Ti2V2CN3 (R-3m)

The starting structure is that of TiN (Fm-3m), with 1/2 of the Ti replaced by V and 1/4 of the N replaced by C in one ordered arrangement.

The geometry is from r2SCAN (our DFT code, 500 eV cutoff) under symmetry constraints. Single-point runs followed with the hybrid HSE06 (our DFT code). Values from PBEsol (our DFT code) follow a separate relaxation.

Computing times, on virtual CPUs of a shared AMD EPYC server
Method | k-points | One run
r2SCAN (our DFT code) | 14×14×14 | 1.7 min on 1 CPU
r2SCAN (VASP) | 14×14×14 | not given
PBEsol (our DFT code) | 14×14×14 | 69 s on 1 CPU
v2-sregTM (VASP) | 14×14×14 | not given
r2SCAN (our DFT code, second run) | 14×14×14 | 69 s on 2 CPUs
HSE06 (our DFT code) | 13×13×13 | 52 s on 16 CPUs
PBEsol+DMFT (w2dynamics) | 14×14×14 | not given
One run is the wall time to compute the 8-atom cell from scratch, at fixed geometry with those k-points, plus any analysis of its bands, orbitals and charges, which differs between methods. DMFT's k-points and times are for primitive cells, which can have fewer atoms, and one run covers its bands and all the iterations of its loop.

The formation energy's elemental references include diamond-cubic C. HSE06 tends to make a metal's bands too wide and its moments too large, so a GGA is often nearer to measurement. The density of states is a broadened average over interpolated bands, and can be 20% or more from the value at the Fermi level itself.

The crystal is trigonal (R-3m). Its primitive cell in JSON:
{"lattice_angstrom": [[2.9643, 0.0, 0.0], [-1.4821, -2.5671, 0.0], [0.0, 1.7114, -9.6523]], "species": ["C", "N", "N", "N", "Ti", "Ti", "V", "V"], "fractional": [[0.5, 0.0, 0.5], [0.2532, 0.5065, 0.7597], [0.0, 0.0, 0.0], [0.7468, 0.4935, 0.2403], [0.1238, 0.2476, 0.3714], [0.8762, 0.7524, 0.6286], [0.6269, 0.2537, 0.8806], [0.3731, 0.7463, 0.1194]]}

Property | r2SCAN | HSE06 | PBEsol
Formation energy (eV/atom) | −1.334 | n/a | −1.306
Volume per atom (Å³) | 9.18 | n/a | 8.99
Bulk modulus (GPa) | n/a | n/a | 312
Density of states at E_F (states/eV per atom) | 0.55 | 0.42 | 0.53
Shear modulus (GPa) | n/a | n/a | 195

It has no band gap in r2SCAN, and the states at the Fermi level are mainly V d. It has none in HSE06 either. Dynamical mean-field theory (PBEsol+DMFT in w2dynamics; U = 4.6 eV and J = 0.57 eV on Ti d; U = 5.8 eV and J = 0.64 eV on V d; a static U of 6 eV on N p) describes the paramagnet at 600 K. Such results depend on U and J, and some true Mott insulators stay metals. The paramagnet is a Fermi liquid. It has a mass enhancement of 1.7 and no large unscreened d moment.

At 0 K, PBEsol finds no imaginary vibration at the zone centre.